Relaxed structures: KAcCl4

The amount of Na in KAcCl4 was varied, by putting it in place of one K atom in cells of 48 and 24 atoms. In each cell the atoms and the lattice relaxed.

KAcCl4 (P4/mmm), relaxed in r2SCAN+D3(BJ)-ATM+SOC:
{"group": "P4/mmm", "cell": {"a": 4.974, "c": 7.317}, "sites": [["Ac", "1d", 0.5, 0.5, 0.5], ["Cl", "4i", 0, 0.5, 0.2679], ["K", "1a", 0, 0, 0]]}

KAcCl4 (P4/mmm), relaxed in HISS:
{"group": "P4/mmm", "cell": {"a": 4.981, "c": 7.419}, "sites": [["Ac", "1d", 0.5, 0.5, 0.5], ["Cl", "4i", 0, 0.5, 0.2719], ["K", "1a", 0, 0, 0]]}

Na substituting for K in KAcCl4 (P4/mmm), 12.5% Na, relaxed in HSE06:
{"group": "I4/mmm", "cell": {"a": 14.113, "c": 14.795}, "sites": [["Ac", "16n", 0, 0.2493, 0.2473], ["Cl", "16m", 0.1225, 0.1225, 0.1313], ["Cl", "16m", 0.1249, 0.1249, 0.3617], ["Cl", "32o", 0.1249, 0.3741, 0.364], ["K", "2b", 0, 0, 0.5], ["K", "4c", 0, 0.5, 0], ["K", "8h", 0.2499, 0.2499, 0.5], ["Na", "2a", 0, 0, 0]]}

Na substituting for K in KAcCl4 (P4/mmm), 12.5% Na, relaxed in PBEsol:
{"group": "I4/mmm", "cell": {"a": 13.926, "c": 14.544}, "sites": [["Ac", "16n", 0, 0.2493, 0.2474], ["Cl", "16m", 0.1225, 0.1225, 0.1304], ["Cl", "16m", 0.1249, 0.1249, 0.363], ["Cl", "32o", 0.1248, 0.3741, 0.3651], ["K", "2b", 0, 0, 0.5], ["K", "4c", 0, 0.5, 0], ["K", "8h", 0.2498, 0.2498, 0.5], ["Na", "2a", 0, 0, 0]]}

Na substituting for K in KAcCl4 (P4/mmm), 12.5% Na, relaxed in r2SCAN:
{"group": "I4/mmm", "cell": {"a": 14.115, "c": 14.648}, "sites": [["Ac", "16n", 0, 0.2493, 0.2474], ["Cl", "16m", 0.1224, 0.1224, 0.1297], ["Cl", "16m", 0.1249, 0.1249, 0.3635], ["Cl", "32o", 0.1249, 0.3742, 0.3657], ["K", "2b", 0, 0, 0.5], ["K", "4c", 0, 0.5, 0], ["K", "8h", 0.2498, 0.2498, 0.5], ["Na", "2a", 0, 0, 0]]}

Na substituting for K in KAcCl4 (P4/mmm), 12.5% Na, relaxed in r2SCAN+D3(BJ)-ATM+SOC:
{"group": "I4/mmm", "cell": {"a": 14.051, "c": 14.515}, "sites": [["Ac", "16n", 0, 0.2492, 0.2473], ["Cl", "16m", 0.1223, 0.1223, 0.1288], ["Cl", "16m", 0.1249, 0.1249, 0.3644], ["Cl", "32o", 0.1249, 0.3741, 0.3665], ["K", "2b", 0, 0, 0.5], ["K", "4c", 0, 0.5, 0], ["K", "8h", 0.2498, 0.2498, 0.5], ["Na", "2a", 0, 0, 0]]}

Na substituting for K in KAcCl4 (P4/mmm), 12.5% Na, relaxed in HISS:
{"group": "I4/mmm", "cell": {"a": 14.073, "c": 14.708}, "sites": [["Ac", "16n", 0, 0.2493, 0.2474], ["Cl", "16m", 0.1226, 0.1226, 0.1309], ["Cl", "16m", 0.1249, 0.1249, 0.3624], ["Cl", "32o", 0.1249, 0.3741, 0.3645], ["K", "2b", 0, 0, 0.5], ["K", "4c", 0, 0.5, 0], ["K", "8h", 0.2498, 0.2498, 0.5], ["Na", "2a", 0, 0, 0]]}

Na substituting for K in KAcCl4 (P4/mmm), 25% Na, relaxed in HSE06:
{"group": "I4/mmm", "cell": {"a": 9.969, "c": 14.665}, "sites": [["Ac", "8f", 0.25, 0.25, 0.25], ["Cl", "16n", 0, 0.2451, 0.1329], ["Cl", "16n", 0, 0.2512, 0.3643], ["K", "2b", 0, 0, 0.5], ["K", "4c", 0, 0.5, 0], ["Na", "2a", 0, 0, 0]]}

Na substituting for K in KAcCl4 (P4/mmm), 25% Na, relaxed in PBEsol:
{"group": "I4/mmm", "cell": {"a": 9.838, "c": 14.421}, "sites": [["Ac", "8f", 0.25, 0.25, 0.25], ["Cl", "16n", 0, 0.2451, 0.1319], ["Cl", "16n", 0, 0.2512, 0.3654], ["K", "2b", 0, 0, 0.5], ["K", "4c", 0, 0.5, 0], ["Na", "2a", 0, 0, 0]]}

Na substituting for K in KAcCl4 (P4/mmm), 25% Na, relaxed in r2SCAN:
{"group": "I4/mmm", "cell": {"a": 9.97, "c": 14.526}, "sites": [["Ac", "8f", 0.25, 0.25, 0.25], ["Cl", "16n", 0, 0.245, 0.1312], ["Cl", "16n", 0, 0.2513, 0.366], ["K", "2b", 0, 0, 0.5], ["K", "4c", 0, 0.5, 0], ["Na", "2a", 0, 0, 0]]}

Na substituting for K in KAcCl4 (P4/mmm), 25% Na, relaxed in r2SCAN+D3(BJ)-ATM+SOC:
{"group": "I4/mmm", "cell": {"a": 9.925, "c": 14.395}, "sites": [["Ac", "8f", 0.25, 0.25, 0.25], ["Cl", "16n", 0, 0.2447, 0.1303], ["Cl", "16n", 0, 0.2513, 0.3667], ["K", "2b", 0, 0, 0.5], ["K", "4c", 0, 0.5, 0], ["Na", "2a", 0, 0, 0]]}

Na substituting for K in KAcCl4 (P4/mmm), 25% Na, relaxed in HISS:
{"group": "I4/mmm", "cell": {"a": 9.942, "c": 14.583}, "sites": [["Ac", "8f", 0.25, 0.25, 0.25], ["Cl", "16n", 0, 0.2452, 0.1325], ["Cl", "16n", 0, 0.2512, 0.3649], ["K", "2b", 0, 0, 0.5], ["K", "4c", 0, 0.5, 0], ["Na", "2a", 0, 0, 0]]}
